Relaxed structures: GaAl3As3Sb

In GaAl3As3Sb, a fraction x of the As atoms was replaced by P. Every composition used one cell of 8 atoms with 3 of these sites, and the atoms and the lattice relaxed.

GaAl3As3Sb (Amm2), relaxed in LAK (VASP):
{"group": "Amm2", "cell": {"a": 4.159, "b": 8.312, "c": 11.758}, "sites": [["Al", "2b", 0.5, 0, 0.9893], ["Al", "4d", 0, 0.2405, 0.7547], ["As", "2a", 0, 0, 0.6268], ["As", "4e", 0.5, 0.2493, 0.874], ["Ga", "2b", 0.5, 0, 0.5013], ["Sb", "2a", 0, 0, 0.1251]]}

GaAl3As3Sb (Amm2), relaxed in HISS (our DFT code):
{"group": "Amm2", "cell": {"a": 4.086, "b": 8.177, "c": 11.565}, "sites": [["Al", "2b", 0.5, 0, 0.9895], ["Al", "4d", 0, 0.2407, 0.7546], ["As", "2a", 0, 0, 0.6254], ["As", "4e", 0.5, 0.249, 0.3748], ["Ga", "2b", 0.5, 0, 0.5011], ["Sb", "2a", 0, 0, 0.1252]]}

GaAl3As3Sb (Amm2), relaxed in LDA (CP2K):
{"group": "Amm2", "cell": {"a": 4.07, "b": 8.135, "c": 11.488}, "sites": [["Al", "2b", 0.5, 0, 0.9898], ["Al", "4d", 0, 0.2411, 0.7545], ["As", "2a", 0, 0, 0.6258], ["As", "4e", 0.5, 0.2492, 0.3745], ["Ga", "2b", 0.5, 0, 0.5012], ["Sb", "2a", 0, 0, 0.1251]]}

GaAl3As2PSb (Pm), relaxed in HSE06 (our DFT code):
{"group": "Pm", "cell": {"a": 7.045, "b": 4.068, "c": 7.051, "beta": 109.45}, "sites": [["Al", "1a", 0.0001, 0, 0.4815], ["Al", "1a", 0.5134, 0, 0.0047], ["Al", "1b", 0.9927, 0.5, 0.0186], ["As", "1a", 0.6261, 0, 0.3743], ["As", "1b", 0.6242, 0.5, 0.8746], ["Ga", "1b", 0.4947, 0.5, 0.4961], ["P", "1b", 0.1251, 0.5, 0.3764], ["Sb", "1a", 0.1239, 0, 0.8738]]}

GaAl3As2PSb (Pm), relaxed in PBEsol (our DFT code):
{"group": "Pm", "cell": {"a": 7.027, "b": 4.061, "c": 7.035, "beta": 109.42}, "sites": [["Al", "1a", 0.0003, 0, 0.4812], ["Al", "1a", 0.5133, 0, 0.0046], ["Al", "1b", 0.9923, 0.5, 0.0191], ["As", "1a", 0.6259, 0, 0.3746], ["As", "1b", 0.6235, 0.5, 0.8737], ["Ga", "1b", 0.4948, 0.5, 0.4961], ["P", "1b", 0.1264, 0.5, 0.3772], ["Sb", "1a", 0.1235, 0, 0.8735]]}

GaAl3As2PSb (Pm), relaxed in LAK (VASP):
{"group": "Pm", "cell": {"a": 7.125, "b": 4.108, "c": 7.136, "beta": 109.47}, "sites": [["Al", "1a", 0.514, 0, 0.005], ["Al", "1a", 0.9995, 0, 0.4803], ["Al", "1b", 0.9934, 0.5, 0.0192], ["As", "1a", 0.6262, 0, 0.3733], ["As", "1b", 0.6257, 0.5, 0.8769], ["Ga", "1b", 0.4939, 0.5, 0.4972], ["P", "1b", 0.1229, 0.5, 0.375], ["Sb", "1a", 0.1243, 0, 0.8732]]}

GaAl3As2PSb (Pm), relaxed in HISS (our DFT code):
{"group": "Pm", "cell": {"a": 7.015, "b": 4.047, "c": 7.022, "beta": 109.5}, "sites": [["Al", "1a", 0.0001, 0, 0.4817], ["Al", "1a", 0.5133, 0, 0.0046], ["Al", "1b", 0.9926, 0.5, 0.0184], ["As", "1a", 0.6255, 0, 0.3747], ["As", "1b", 0.624, 0.5, 0.874], ["Ga", "1b", 0.4948, 0.5, 0.4962], ["P", "1b", 0.1258, 0.5, 0.3766], ["Sb", "1a", 0.1239, 0, 0.8738]]}

GaAl3As2PSb (Pm), relaxed in LDA (CP2K):
{"group": "Pm", "cell": {"a": 6.972, "b": 4.031, "c": 6.978, "beta": 109.4}, "sites": [["Al", "1a", 0.0004, 0, 0.4821], ["Al", "1a", 0.513, 0, 0.0045], ["Al", "1b", 0.9927, 0.5, 0.018], ["As", "1a", 0.626, 0, 0.3744], ["As", "1b", 0.6239, 0.5, 0.8744], ["Ga", "1b", 0.4945, 0.5, 0.496], ["P", "1b", 0.1256, 0.5, 0.3766], ["Sb", "1a", 0.1238, 0, 0.874]]}

GaAl3AsP2Sb (Amm2), relaxed in PBEsol (our DFT code):
{"group": "Amm2", "cell": {"a": 4.022, "b": 8.044, "c": 11.376}, "sites": [["Al", "2b", 0.5, 0, 0.9839], ["Al", "4d", 0, 0.2413, 0.7593], ["As", "2a", 0, 0, 0.6259], ["Ga", "2b", 0.5, 0, 0.4977], ["P", "4e", 0.5, 0.2481, 0.3747], ["Sb", "2a", 0, 0, 0.1246]]}

GaAl3AsP2Sb (Amm2), relaxed in r2SCAN (our DFT code):
{"group": "Amm2", "cell": {"a": 4.029, "b": 8.061, "c": 11.406}, "sites": [["Al", "2b", 0.5, 0, 0.9845], ["Al", "4d", 0, 0.2412, 0.759], ["As", "2a", 0, 0, 0.626], ["Ga", "2b", 0.5, 0, 0.4976], ["P", "4e", 0.5, 0.249, 0.3746], ["Sb", "2a", 0, 0, 0.1248]]}

GaAl3AsP2Sb (Amm2), relaxed in HISS (our DFT code):
{"group": "Amm2", "cell": {"a": 4.008, "b": 8.024, "c": 11.364}, "sites": [["Al", "2b", 0.5, 0, 0.9846], ["Al", "4d", 0, 0.2413, 0.7589], ["As", "2a", 0, 0, 0.6256], ["Ga", "2b", 0.5, 0, 0.4976], ["P", "4e", 0.5, 0.2487, 0.3748], ["Sb", "2a", 0, 0, 0.1248]]}

GaAl3P3Sb (Amm2), relaxed in HSE06 (our DFT code):
{"group": "Amm2", "cell": {"a": 3.992, "b": 7.995, "c": 11.295}, "sites": [["Al", "2b", 0.5, 0, 0.9843], ["Al", "4d", 0, 0.2359, 0.7568], ["Ga", "2b", 0.5, 0, 0.5018], ["P", "2a", 0, 0, 0.626], ["P", "4e", 0.5, 0.249, 0.3744], ["Sb", "2a", 0, 0, 0.1257]]}

GaAl3P3Sb (Amm2), relaxed in PBEsol (our DFT code):
{"group": "Amm2", "cell": {"a": 3.985, "b": 7.978, "c": 11.263}, "sites": [["Al", "2b", 0.5, 0, 0.9838], ["Al", "4d", 0, 0.2358, 0.757], ["Ga", "2b", 0.5, 0, 0.5019], ["P", "2a", 0, 0, 0.6255], ["P", "4e", 0.5, 0.2479, 0.3746], ["Sb", "2a", 0, 0, 0.1257]]}

GaAl3P3Sb (Amm2), relaxed in r2SCAN (our DFT code):
{"group": "Amm2", "cell": {"a": 3.993, "b": 7.997, "c": 11.298}, "sites": [["Al", "2b", 0.5, 0, 0.9843], ["Al", "4d", 0, 0.236, 0.7568], ["Ga", "2b", 0.5, 0, 0.5017], ["P", "2a", 0, 0, 0.6258], ["P", "4e", 0.5, 0.2489, 0.3744], ["Sb", "2a", 0, 0, 0.1257]]}

GaAl3P3Sb (Amm2), relaxed in LAK (VASP):
{"group": "Amm2", "cell": {"a": 4.022, "b": 8.067, "c": 11.402}, "sites": [["Al", "2b", 0.5, 0, 0.9841], ["Al", "4d", 0, 0.235, 0.757], ["Ga", "2b", 0.5, 0, 0.5012], ["P", "2a", 0, 0, 0.6269], ["P", "4e", 0.5, 0.249, 0.8739], ["Sb", "2a", 0, 0, 0.126]]}

GaAl3P3Sb (Amm2), relaxed in HISS (our DFT code):
{"group": "Amm2", "cell": {"a": 3.972, "b": 7.96, "c": 11.255}, "sites": [["Al", "2b", 0.5, 0, 0.9844], ["Al", "4d", 0, 0.236, 0.7567], ["Ga", "2b", 0.5, 0, 0.5017], ["P", "2a", 0, 0, 0.6255], ["P", "4e", 0.5, 0.2486, 0.3746], ["Sb", "2a", 0, 0, 0.1256]]}
